Computed properties of Au2BrI (P42cm)

The starting structure is a calculated one from the Open Quantum Materials Database.

Method
We optimised the atoms and lattice with plane-wave r2SCAN+D3(BJ) in our DFT code, keeping the symmetry. We then ran G0W0@HSE06 (VASP) on the result. For comparison we relaxed it with rVV10 (our DFT code).

Computing times, on virtual CPUs of a shared AMD EPYC server
Method | k-points | One run
r2SCAN+D3(BJ) (our DFT code) | 9×9×3 | 1.7 min on 1 CPU
r2SCAN+D3(BJ) (VASP) | 9×9×3 | not given
rVV10 (our DFT code) | 9×9×3 | 56 s on 1 CPU
r2SCAN (GPAW) | 9×9×3 | not given
MS-B86bl (VASP) | 9×9×3 | not given
LC-ωPBE (VASP) | 5×5×2 | not given
HSE06+D3(BJ) (our DFT code) | 9×9×3 | 67 s on 8 CPUs
G0W0@HSE06 (VASP) | 3×3×1 | not given
evGW@r2SCAN (VASP) | 3×3×1 | not given
G0W0+BSE (VASP) | 8×8×3 | not given
One run is the wall time to compute the 8-atom cell from scratch, at fixed geometry with those k-points, plus any analysis of its bands, orbitals and charges, which differs between methods. The time of a method with +BSE in its name includes its semilocal bands and screening, but not the run whose gap it borrows.

The G0W0@HSE06 k-mesh misses a band edge, which was reached by a step of 0.48 eV along the r2SCAN+D3(BJ) bands. Spin-orbit coupling is left out of the properties listed below, though the crystal holds I. The formation energy's elemental references include the Br2 molecule and the I2 molecule.

Structure
data_Au2BrI
_symmetry_space_group_name_H-M 'P42cm'
_symmetry_Int_Tables_number 101
_cell_length_a 4.243
_cell_length_b 4.243
_cell_length_c 13.285
_cell_angle_alpha 90
_cell_angle_beta 90
_cell_angle_gamma 90
loop_
_atom_site_label
_atom_site_fract_x
_atom_site_fract_y
_atom_site_fract_z
Br1 0.5 0.5 0.3489
I1 0 0 0.1596
Au1 0.2518 0.7482 0.4997

Properties
Method | Band gap (eV) | Formation energy (eV/atom) | Volume per atom (Å³) | Bulk modulus (GPa)
r2SCAN+D3(BJ) | 1.61 | −0.238 | 29.89 | n/a
G0W0@HSE06 | 2.75 | n/a | n/a | n/a
rVV10 | 1.18 | −0.277 | 30.46 | 21

In r2SCAN+D3(BJ) the gap is indirect; the valence edge is mainly Au d and I p. evGW@r2SCAN tends to overestimate gaps. The self-consistent evGW@r2SCAN in the program VASP gives a band gap of 2.77 eV. LC-ωPBE typically makes a semiconductor's gap 4.5 eV too wide. The hybrid LC-ωPBE in the program VASP disagrees on the band gap, giving 6.82 eV. Excitons were added by the Bethe-Salpeter equation (G0W0+BSE, in VASP), on r2SCAN bands moved rigidly to the gap of G0W0@HSE06. The equation's k-mesh and limited bands can put its refractive index 5% off, or 10% near the absorption edge. Too narrow a borrowed gap puts the excitons too low by as much, and an index too high. In G0W0+BSE, the mean refractive index at 589 nm is 2.68.

Stability
At 0 K, r2SCAN+D3(BJ) finds no imaginary vibration at the zone centre.